Computed properties of Ag2AlBS4 (I-4)

The starting structure is a calculated one from the Alexandria database (agm004786324).

Method
Structure relaxed by r2SCAN in our DFT code. Also run on that structure: the hybrid HSE06 (VASP). Relaxed separately: PBEsol (our DFT code) and the machine-learned potential MACE-MPA-0.

Computing times, on virtual CPUs of a shared AMD EPYC server
Method | k-points | One run
r2SCAN (our DFT code) | 7×7×7 | 1.7 min on 1 CPU
PBEsol (our DFT code) | 7×7×7 | 62 s on 1 CPU
LAK (VASP) | 7×7×7 | not given
mTASK (VASP) | 7×7×7 | not given
PBEsol0 (VASP) | 4×4×4 | not given
HSE06 (VASP) | 4×4×4 | not given
MACE-MPA-0 | n/a | under 1 s on 1 CPU
One run is the wall time to compute the 8-atom cell from scratch, at fixed geometry with those k-points, plus any analysis of its bands, orbitals and charges, which differs between methods.

The formation energy's elemental references include the S8 molecule.

Structure
The crystal is tetragonal (I-4). Its primitive cell in extended XYZ format, in Å:
8
Lattice="-2.7945 2.7945 4.7747 2.7945 -2.7945 4.7747 2.7945 2.7945 -4.7747" pbc="T T T"
B 0 2.795 2.387
Al 0 0 4.775
S 1.556 -1.018 6.067
S 1.776 1.238 -1.292
S 1.238 3.813 1.292
S 1.018 1.556 3.483
Ag 0 0 0
Ag 2.795 0 2.387

Al has 4 S at 2.26 Å; Ag has 4 S at 2.52 to 2.60 Å; B has 4 S at 1.94 Å.

Properties
Property | r2SCAN | HSE06 | PBEsol | MACE-MPA-0
Band gap (eV) | 2.56 | 3.25 | 2.01 | n/a
Formation energy (eV/atom) | −0.635 | n/a | −0.530 | −0.488
Volume per atom (Å³) | 18.64 | n/a | 18.13 | 19.02
Mean static permittivity | 8.5 | n/a | 9.1 | n/a
Bulk modulus (GPa) | n/a | n/a | 88 | 72
Harmonic-mean electron mass (m_e) | 0.251 | n/a | 0.227 | n/a
Harmonic-mean hole mass (m_e) | 0.91 | n/a | 0.84 | n/a
Long-wavelength refractive index | 2.46 | n/a | 2.65 | n/a

In r2SCAN the gap is indirect; the valence edge is mainly S p and Ag d; the conduction edge is mainly Ag s and S s. mTASK in the program VASP disagrees on the harmonic-mean electron mass, giving 0.415 m_e.

Stability
At 0 K, r2SCAN finds no imaginary vibration at the zone centre.